HfZrP2S2 (Imm2)

HfZrP2S2 was built from HfZrAs2S2 (Imm2) by replacing As by P.

Our DFT code relaxed the cell in r2SCAN, with our DFT code's soft PAW datasets, plane waves to 500 eV, Gaussian smearing of 0.1 eV. A copy was also relaxed with PBEsol (our DFT code) and the machine-learned potential PET-MAD-S 1.6.

Computing times, on virtual CPUs of a shared Intel Xeon server
Method | k-points | One run
r2SCAN (our DFT code) | 10×10×10 | 3.3 min on 2 CPUs
PBEsol (our DFT code) | 10×10×10 | 3.5 min on 1 CPU
v2-sregTM (VASP) | 10×10×10 | not given
r2SCAN+SOC (our DFT code) | 10×10×10 | 9 min on 2 CPUs
HSE06 (our DFT code) | 8×8×8 | 4.2 min on 6 CPUs
PET-MAD-S 1.6 | n/a | under 1 s on 1 CPU
One run is the wall time to compute the 6-atom cell from scratch, at fixed geometry with those k-points, plus any analysis of its bands, orbitals and charges, which differs between methods.

The formation energy's elemental references include orthorhombic P and the S8 molecule. The density of states is a broadened average over interpolated bands, and can be 20% or more from the value at the Fermi level itself.

Orthorhombic, Imm2 (No. 44), with a = 3.561 Å, b = 4.895 Å, c = 12.330 Å
S 2b (1/2, 0, 0.1456), 2b (0, 1/2, 0.0721)
P 4d (0, 0.228, 0.3613)
Zr 2a (0, 0, 0.7268)
Hf 2a (0, 0, 0.9943)

Property | r2SCAN | PBEsol | PET-MAD-S 1.6
Formation energy (eV/atom) | −1.466 | −1.388 | −1.456
Volume per atom (Å³) | 17.91 | 17.24 | 18.02
Bulk modulus (GPa) | n/a | 128 | 118
Density of states at E_F (states/eV per atom) | 0.16 | 0.15 | n/a
Shear modulus (GPa) | n/a | 84 | 70
Debye temperature from elasticity (K) | n/a | 463 | 428
Highest phonon at Γ (cm⁻¹) | 421 | 424 | 383

It has no band gap in r2SCAN, and the states at the Fermi level are mainly P p, Zr d and Hf d. It has none in HSE06 either.

At 0 K, r2SCAN finds no imaginary vibration at the zone centre.